Relaxed structures: Au5AgSb

One point defect at a time was put into Au5AgSb: Ag vacancy; Au-on-Ag antisite. The perfect cell has 28 atoms. Its lattice was held, and the atoms relaxed.

A neutral Ag vacancy in Au5AgSb (P4/mmm), 28-atom cell, relaxed in r2SCAN:
{"group": "I4/mmm", "cell": {"a": 8.158, "c": 16.568}, "sites": [["Ag", "2b", 0, 0, 0.5], ["Ag", "4c", 0, 0.5, 0], ["Au", "8h", 0.2485, 0.2485, 0], ["Au", "16n", 0, 0.2459, 0.1229], ["Au", "16n", 0, 0.2512, 0.3711], ["Sb", "4d", 0, 0.5, 0.25], ["Sb", "4e", 0, 0, 0.2474]]}

A neutral Ag vacancy in Au5AgSb (P4/mmm), 28-atom cell, relaxed in PBEsol:
{"group": "I4/mmm", "cell": {"a": 8.041, "c": 16.562}, "sites": [["Ag", "2b", 0, 0, 0.5], ["Ag", "4c", 0, 0.5, 0], ["Au", "8h", 0.2467, 0.2467, 0], ["Au", "16n", 0, 0.2466, 0.1234], ["Au", "16n", 0, 0.2509, 0.3727], ["Sb", "4d", 0, 0.5, 0.25], ["Sb", "4e", 0, 0, 0.2482]]}

A neutral Au-on-Ag antisite in Au5AgSb (P4/mmm), 28-atom cell, relaxed in r2SCAN:
{"group": "I4/mmm", "cell": {"a": 8.158, "c": 16.568}, "sites": [["Ag", "2b", 0, 0, 0.5], ["Ag", "4c", 0, 0.5, 0], ["Au", "2a", 0, 0, 0], ["Au", "8h", 0.2496, 0.2496, 0], ["Au", "16n", 0, 0.2501, 0.3734], ["Au", "16n", 0, 0.2503, 0.1286], ["Sb", "4d", 0, 0.5, 0.25], ["Sb", "4e", 0, 0, 0.2514]]}

A neutral Au-on-Ag antisite in Au5AgSb (P4/mmm), 28-atom cell, relaxed in PBEsol:
{"group": "I4/mmm", "cell": {"a": 8.041, "c": 16.562}, "sites": [["Ag", "2b", 0, 0, 0.5], ["Ag", "4c", 0, 0.5, 0], ["Au", "2a", 0, 0, 0], ["Au", "8h", 0.2499, 0.2499, 0], ["Au", "16n", 0, 0.2501, 0.3737], ["Au", "16n", 0, 0.2503, 0.1277], ["Sb", "4d", 0, 0.5, 0.25], ["Sb", "4e", 0, 0, 0.2509]]}
